Computed properties of Au2HgSiSe3Te (Cm)

Au2HgSiSe3Te was built from Ag2HgSiSe3Te (Cm) by replacing Ag by Au.

Method
The geometry is from PBEsol (VASP, 520 eV cutoff) under symmetry constraints. Single-point runs followed with the hybrid HSE06 (VASP) and the hybrid sX-LDA (VASP). Values from the machine-learned potential PET-MAD-S 1.6 follow a separate relaxation.

Computing times, on virtual CPUs of a shared Intel Xeon server
Method | k-points | One run
PBEsol (VASP) | 7×7×6 | not given
r2SCAN (GPAW) | 7×7×6 | 4.8 min on 8 CPUs
rMS-RPBEl (VASP) | 7×7×6 | not given
sX-LDA (VASP) | 4×4×4 | not given
HSE06 (VASP) | 6×6×6 | not given
PET-MAD-S 1.6 | n/a | under 1 s on 1 CPU
One run is the wall time to compute the 8-atom cell from scratch, at fixed geometry with those k-points, plus any analysis of its bands, orbitals and charges, which differs between methods. HSE06 (VASP) takes its exact exchange from every second k-point along each axis.

An atom moved by 1.0 Å as the cell relaxed, so its bonds may not be those that it was built with. A machine-learned potential finds that this structure, once disturbed, distorts and gains at least 13 meV per atom. Spin-orbit coupling is left out of the properties listed below, though the crystal holds Hg and Te. sX-LDA is the LDA with full exact exchange under Thomas-Fermi (exponential) screening. This is VASP's form of it, with one range for all crystals, so its errors needn't be those of other published forms. sX-LDA typically makes a semiconductor's gap 0.5 eV too narrow.

Structure
Monoclinic, Cm (No. 8), with a = 8.911 Å, b = 8.430 Å, c = 6.965 Å, β = 129.6°
Si 2a (0.470, 0, 0.490)
Se 2a (0.150, 0, 0.320), 4b (0.146, 0.279, 0.734)
Au 4b (0.064, 0.212, 0.009)
Te 2a (0.545, 0, 0.190)
Hg 2a (0.935, 0, 0.597)

Si has 3 Se at 2.28 to 2.33 and 1 Te at 2.57 Å.

Properties
Property | Method and value
Band gap (eV) | PBEsol gives 0.00, HSE06 gives 0.39, sX-LDA gives 0.21
Formation energy (eV/atom) | PBEsol gives −0.097, PET-MAD-S 1.6 gives −0.163
Volume per atom (Å³) | PBEsol gives 25.20, PET-MAD-S 1.6 gives 26.77
Bulk modulus (GPa) | PET-MAD-S 1.6 gives 26

It has no band gap in PBEsol.

Stability
At 0 K, PET-MAD-S 1.6 finds no imaginary vibration in a supercell of 64 atoms.